Crystal record: Mg2Cd4SSe5 (Pm)

The starting structure is that of CdSe (F-43m), with 1/3 of the Cd replaced by Mg and 1/6 of the Se replaced by S in one ordered arrangement.

The geometry is from HSE06 (our DFT code, 420 eV cutoff) under symmetry constraints. Single-point runs followed with G0W0@r2SCAN (VASP). Values from r2SCAN (our DFT code) follow a separate relaxation.

Computing times, on virtual CPUs of a shared AMD EPYC server
Method | k-points | One run
HSE06 (our DFT code) | 3×6×2 | 2.4 min on 2 CPUs
r2SCAN (our DFT code) | 3×6×2 | 1.8 min on 1 CPU
r2SCAN+rVV10 (VASP) | 3×6×2 | not given
DD-RSH-CAM (VASP) | 2×3×1 | not given
G0W0@r2SCAN (VASP) | 2×4×2 | not given
evGW0@r2SCAN (VASP) | 2×3×1 | not given
One run is the wall time to compute the 12-atom cell from scratch, at fixed geometry with those k-points, plus any analysis of its bands, orbitals and charges, which differs between methods. One run of DD-RSH-CAM (VASP) leaves out the run for its permittivity.

The G0W0@r2SCAN gap is rough, as its basis and k-mesh aren't fully converged. The formation energy's elemental references include the S8 molecule.

Property | HSE06 | G0W0@r2SCAN | r2SCAN
Band gap (eV) | 2.06 | 2.32 | 1.63
Formation energy (eV/atom) | −0.986 | n/a | −1.008
Volume per atom (Å³) | 27.47 | n/a | 27.35
Harmonic-mean electron mass (m_e) | n/a | n/a | 0.155

In HSE06 the gap is direct. The self-consistent evGW0@r2SCAN in the program VASP gives a band gap of 2.38 eV. OptB88-vdW in the program Quantum ESPRESSO disagrees on the band gap, giving 1.00 eV.

At 0 K, HSE06 finds no imaginary vibration at the zone centre.

data_Mg2Cd4SSe5
_symmetry_space_group_name_H-M 'Pm'
_symmetry_Int_Tables_number 6
_cell_length_a 7.38
_cell_length_b 4.273
_cell_length_c 10.455
_cell_angle_alpha 90
_cell_angle_beta 90.04
_cell_angle_gamma 90
loop_
_atom_site_label
_atom_site_fract_x
_atom_site_fract_y
_atom_site_fract_z
Mg1 0.01 0 0.001
Mg2 0.1645 0.5 0.6677
S1 0.3253 0 0.0821
Se1 0.8401 0.5 0.0755
Se2 0.6656 0 0.4157
Se3 0.4917 0.5 0.7521
Se4 0.1678 0.5 0.4214
Se5 0.0095 0 0.7532
Cd1 0.8353 0.5 0.3287
Cd2 0.6691 0 0.6701
Cd3 0.4908 0.5 0.006
Cd4 0.3302 0 0.3266